Relaxed structures: HfGeSi2O8

Hydrostatic pressure was applied to HfGeSi2O8. The atoms and the lattice relaxed at each pressure.

HfGeSi2O8 (P3m1), unstable to distortion according to a learned potential, relaxed in PBE (GPAW):
{"group": "P3m1", "cell": {"a": 5.638, "c": 9.409}, "sites": [["Ge", "1b", "1/3", "2/3", 0.4587], ["Hf", "1b", "1/3", "2/3", 0.0634], ["O", "1b", "1/3", "2/3", 0.2722], ["O", "1c", "2/3", "1/3", 0.7425], ["O", "3d", 0.5064, 0.0129, 0.5151], ["O", "3d", 0.5119, 0.0237, 0.9778], ["Si", "1c", "2/3", "1/3", 0.5695], ["Si", "1c", "2/3", "1/3", 0.9151]]}

HfGeSi2O8 (P3m1), at 1.5 GPa, relaxed in r2SCAN (VASP):
{"group": "P3m1", "cell": {"a": 5.532, "c": 9.257}, "sites": [["Ge", "1b", "1/3", "2/3", 0.459], ["Hf", "1b", "1/3", "2/3", 0.0642], ["O", "1b", "1/3", "2/3", 0.2732], ["O", "1c", "2/3", "1/3", 0.7422], ["O", "3d", 0.5061, 0.0122, 0.5152], ["O", "3d", 0.5116, 0.0232, 0.9774], ["Si", "1c", "2/3", "1/3", 0.5693], ["Si", "1c", "2/3", "1/3", 0.9145]]}

HfGeSi2O8 (P3m1), at 1.5 GPa, relaxed in PBE (GPAW):
{"group": "P3m1", "cell": {"a": 5.61, "c": 9.379}, "sites": [["Ge", "1b", "1/3", "2/3", 0.4589], ["Hf", "1b", "1/3", "2/3", 0.064], ["O", "1b", "1/3", "2/3", 0.2725], ["O", "1c", "2/3", "1/3", 0.7423], ["O", "3d", 0.5064, 0.0128, 0.5151], ["O", "3d", 0.5117, 0.0233, 0.9776], ["Si", "1c", "2/3", "1/3", 0.5695], ["Si", "1c", "2/3", "1/3", 0.9149]]}

HfGeSi2O8 (P3m1), at 3 GPa, relaxed in r2SCAN (VASP):
{"group": "P3m1", "cell": {"a": 5.508, "c": 9.233}, "sites": [["Ge", "1b", "1/3", "2/3", 0.4591], ["Hf", "1b", "1/3", "2/3", 0.0648], ["O", "1b", "1/3", "2/3", 0.2735], ["O", "1c", "2/3", "1/3", 0.7421], ["O", "3d", 0.5061, 0.0122, 0.5152], ["O", "3d", 0.5114, 0.0229, 0.9771], ["Si", "1c", "2/3", "1/3", 0.5693], ["Si", "1c", "2/3", "1/3", 0.9143]]}

HfGeSi2O8 (P3m1), at 3 GPa, relaxed in PBE (GPAW):
{"group": "P3m1", "cell": {"a": 5.584, "c": 9.352}, "sites": [["Ge", "1b", "1/3", "2/3", 0.459], ["Hf", "1b", "1/3", "2/3", 0.0646], ["O", "1b", "1/3", "2/3", 0.2729], ["O", "1c", "2/3", "1/3", 0.7422], ["O", "3d", 0.5064, 0.0128, 0.5151], ["O", "3d", 0.5115, 0.0229, 0.9773], ["Si", "1c", "2/3", "1/3", 0.5695], ["Si", "1c", "2/3", "1/3", 0.9146]]}

HfGeSi2O8 (P3m1), at 4.5 GPa, relaxed in r2SCAN (VASP):
{"group": "P3m1", "cell": {"a": 5.484, "c": 9.211}, "sites": [["Ge", "1b", "1/3", "2/3", 0.4593], ["Hf", "1b", "1/3", "2/3", 0.0653], ["O", "1b", "1/3", "2/3", 0.2738], ["O", "1c", "2/3", "1/3", 0.742], ["O", "3d", 0.5061, 0.0121, 0.5152], ["O", "3d", 0.5112, 0.0225, 0.9769], ["Si", "1c", "2/3", "1/3", 0.5694], ["Si", "1c", "2/3", "1/3", 0.914]]}

HfGeSi2O8 (P3m1), at 4.5 GPa, relaxed in PBE (GPAW):
{"group": "P3m1", "cell": {"a": 5.559, "c": 9.328}, "sites": [["Ge", "1b", "1/3", "2/3", 0.4592], ["Hf", "1b", "1/3", "2/3", 0.0651], ["O", "1b", "1/3", "2/3", 0.2732], ["O", "1c", "2/3", "1/3", 0.7421], ["O", "3d", 0.5064, 0.0128, 0.5151], ["O", "3d", 0.5113, 0.0225, 0.977], ["Si", "1c", "2/3", "1/3", 0.5696], ["Si", "1c", "2/3", "1/3", 0.9144]]}
